Relaxed structures: TiTaC2

One point defect at a time was put into TiTaC2: C vacancy (next to 2 Ta and 4 Ti); Ti vacancy. The perfect cell has 32 atoms. Its lattice was held, and the atoms relaxed.

A neutral C vacancy (next to 2 Ta and 4 Ti) in TiTaC2 (P4/mmm), 32-atom cell, relaxed in r2SCAN (VASP):
{"group": "I4/mmm", "cell": {"a": 8.82, "c": 8.8}, "sites": [["C", "2b", 0, 0, 0.5], ["C", "4c", 0, 0.5, 0], ["C", "8h", 0.2482, 0.2482, 0], ["C", "16n", 0, 0.2484, 0.2482], ["Ta", "4d", 0, 0.5, 0.25], ["Ta", "4e", 0, 0, 0.2635], ["Ta", "8f", 0.25, 0.25, 0.25], ["Ti", "8i", 0, 0.2617, 0], ["Ti", "8j", 0, 0.251, 0.5]]}

A neutral C vacancy (next to 2 Ta and 4 Ti) in TiTaC2 (P4/mmm), 32-atom cell, relaxed in PBEsol (Quantum ESPRESSO):
{"group": "I4/mmm", "cell": {"a": 8.753, "c": 8.736}, "sites": [["C", "2b", 0, 0, 0.5], ["C", "4c", 0, 0.5, 0], ["C", "8h", 0.2482, 0.2482, 0], ["C", "16n", 0, 0.2484, 0.2481], ["Ta", "4d", 0, 0.5, 0.25], ["Ta", "4e", 0, 0, 0.2626], ["Ta", "8f", 0.25, 0.25, 0.25], ["Ti", "8i", 0, 0.2618, 0], ["Ti", "8j", 0, 0.2509, 0.5]]}

A neutral Ti vacancy in TiTaC2 (P4/mmm), 32-atom cell, relaxed in r2SCAN (VASP):
{"group": "I4/mmm", "cell": {"a": 8.82, "c": 8.8}, "sites": [["C", "4d", 0, 0.5, 0.25], ["C", "4e", 0, 0, 0.2574], ["C", "8f", 0.25, 0.25, 0.25], ["C", "8i", 0, 0.2598, 0], ["C", "8j", 0, 0.2494, 0.5], ["Ta", "16n", 0, 0.2473, 0.2465], ["Ti", "2b", 0, 0, 0.5], ["Ti", "4c", 0, 0.5, 0], ["Ti", "8h", 0.248, 0.248, 0]]}

A neutral Ti vacancy in TiTaC2 (P4/mmm), 32-atom cell, relaxed in PBEsol (Quantum ESPRESSO):
{"group": "I4/mmm", "cell": {"a": 8.753, "c": 8.736}, "sites": [["C", "4d", 0, 0.5, 0.25], ["C", "4e", 0, 0, 0.2562], ["C", "8f", 0.25, 0.25, 0.25], ["C", "8i", 0, 0.2586, 0], ["C", "8j", 0, 0.2493, 0.5], ["Ta", "16n", 0, 0.2477, 0.2472], ["Ti", "2b", 0, 0, 0.5], ["Ti", "4c", 0, 0.5, 0], ["Ti", "8h", 0.2481, 0.2481, 0]]}
